Relaxed structures: CaMgSe2

The crystal structure of CaMgSe2 was changed from R-3m to R3m or P4/mmm. The composition was held, and the atoms and the lattice relaxed within each structure's symmetry.

CaMgSe2 (R-3m), relaxed in PBEsol (Quantum ESPRESSO):
{"group": "R-3m", "cell": {"a": 4.005, "c": 19.585}, "sites": [["Ca", "3a", 0, 0, 0], ["Mg", "3b", 0, 0, 0.5], ["Se", "6c", 0, 0, 0.2435]]}

CaMgSe2 (R-3m), relaxed in LDA (VASP):
{"group": "R-3m", "cell": {"a": 3.962, "c": 19.37}, "sites": [["Ca", "3a", 0, 0, 0], ["Mg", "3b", 0, 0, 0.5], ["Se", "6c", 0, 0, 0.2436]]}

CaMgSe2 (R-3m), relaxed in vdW-DF-C09 (SIESTA):
{"group": "R-3m", "cell": {"a": 4.021, "c": 19.621}, "sites": [["Ca", "3a", 0, 0, 0], ["Mg", "3b", 0, 0, 0.5], ["Se", "6c", 0, 0, 0.2439]]}

CaMgSe2 (R3m), relaxed in r2SCAN (VASP):
{"group": "R3m", "cell": {"a": 3.968, "c": 20.579}, "sites": [["Ca", "3a", 0, 0, 0.0001], ["Mg", "3a", 0, 0, 0.8312], ["Se", "3a", 0, 0, 0.2409], ["Se", "3a", 0, 0, 0.4243]]}

CaMgSe2 (R3m), relaxed in PBEsol (Quantum ESPRESSO):
{"group": "R3m", "cell": {"a": 3.937, "c": 20.421}, "sites": [["Ca", "3a", 0, 0, 0], ["Mg", "3a", 0, 0, 0.1688], ["Se", "3a", 0, 0, 0.5763], ["Se", "3a", 0, 0, 0.7586]]}

CaMgSe2 (R3m), relaxed in LDA (VASP):
{"group": "R3m", "cell": {"a": 3.893, "c": 20.203}, "sites": [["Ca", "3a", 0, 0, 0], ["Mg", "3a", 0, 0, 0.8312], ["Se", "3a", 0, 0, 0.2416], ["Se", "3a", 0, 0, 0.4237]]}

CaMgSe2 (R3m), relaxed in vdW-DF-C09 (SIESTA):
{"group": "R3m", "cell": {"a": 3.951, "c": 20.511}, "sites": [["Ca", "3a", 0, 0, 0.9999], ["Mg", "3a", 0, 0, 0.1689], ["Se", "3a", 0, 0, 0.5766], ["Se", "3a", 0, 0, 0.7583]]}

CaMgSe2 (P4/mmm), relaxed in PBEsol (Quantum ESPRESSO):
{"group": "P4/mmm", "cell": {"a": 4.019, "c": 5.69}, "sites": [["Ca", "1a", 0, 0, 0], ["Mg", "1d", 0.5, 0.5, 0.5], ["Se", "1b", 0, 0, 0.5], ["Se", "1c", 0.5, 0.5, 0]]}

CaMgSe2 (P4/mmm), relaxed in LDA (VASP):
{"group": "P4/mmm", "cell": {"a": 3.975, "c": 5.63}, "sites": [["Ca", "1a", 0, 0, 0], ["Mg", "1d", 0.5, 0.5, 0.5], ["Se", "1b", 0, 0, 0.5], ["Se", "1c", 0.5, 0.5, 0]]}

CaMgSe2 (P4/mmm), relaxed in vdW-DF-C09 (SIESTA):
{"group": "P4/mmm", "cell": {"a": 4.033, "c": 5.703}, "sites": [["Ca", "1a", 0, 0, 0], ["Mg", "1d", 0.5, 0.5, 0.5], ["Se", "1b", 0, 0, 0.5], ["Se", "1c", 0.5, 0.5, 0]]}
